CsRbSnCdI6 (P2/m)

CsRbSnCdI6 was modelled from Cs2SnGeI6 (P4/m; itself made from CsSnI3 by substitution) by replacing Ge by Cd, then making a 1 + 1 superlattice of Cs and Rb (100) planes.

Method
The geometry is from PBE (GPAW, 550 eV cutoff) under symmetry constraints. Single-point runs followed with the hybrid PBE0 (VASP). Values from the machine-learned potential PET-OMat-S follow a separate relaxation.

Computing times, on virtual CPUs of a shared server
Method | k-points | One run
PBE (GPAW) | 4×3×3 | 3.8 min on 2 CPUs
mBJ (VASP) | 4×3×3 | not given
PBE0 (VASP) | 2×2×2 | not given
PET-OMat-S | n/a | under 1 s on 1 CPU
One run is the wall time to compute the 10-atom cell from scratch, at fixed geometry with those k-points, plus any analysis of its bands, orbitals and charges, which differs between methods.

A machine-learned potential finds that this structure, once disturbed, distorts and gains at least 8 meV per atom. Spin-orbit coupling is left out of the properties listed below, though the crystal holds I. The formation energy's elemental references include the I2 molecule.

Structure
data_CsRbSnCdI6
_symmetry_space_group_name_H-M 'P2/m'
_symmetry_Int_Tables_number 10
_cell_length_a 8.442
_cell_length_b 6.351
_cell_length_c 8.466
_cell_angle_alpha 90
_cell_angle_beta 90.23
_cell_angle_gamma 90
loop_
_atom_site_label
_atom_site_fract_x
_atom_site_fract_y
_atom_site_fract_z
Cd1 0 0.5 0
Sn1 0.5 0.5 0.5
I1 0.693 0.5 0.1786
I2 0.1825 0.5 0.3016
I3 0.5 0 0.5
I4 0 0 0
Rb1 0.5 0 0
Cs1 0 0 0.5

Stability
At 0 K, PET-OMat-S finds it unstable, with imaginary vibration at the zone centre (down to 45i cm⁻¹).

Properties
Property | Method and value
Band gap (eV) | PBE gives 0.85, PBE0 gives 2.11
Formation energy (eV/atom) | PBE gives −1.065, PET-OMat-S gives −1.057
Volume per atom (Å³) | PBE gives 45.39, PET-OMat-S gives 45.51
Bulk modulus (GPa) | PET-OMat-S gives 17
Harmonic-mean hole mass (m_e) | PBE gives 0.32

In PBE the gap is indirect; the valence edge is mainly I p and Sn s; the conduction edge is mainly Cd s and I p.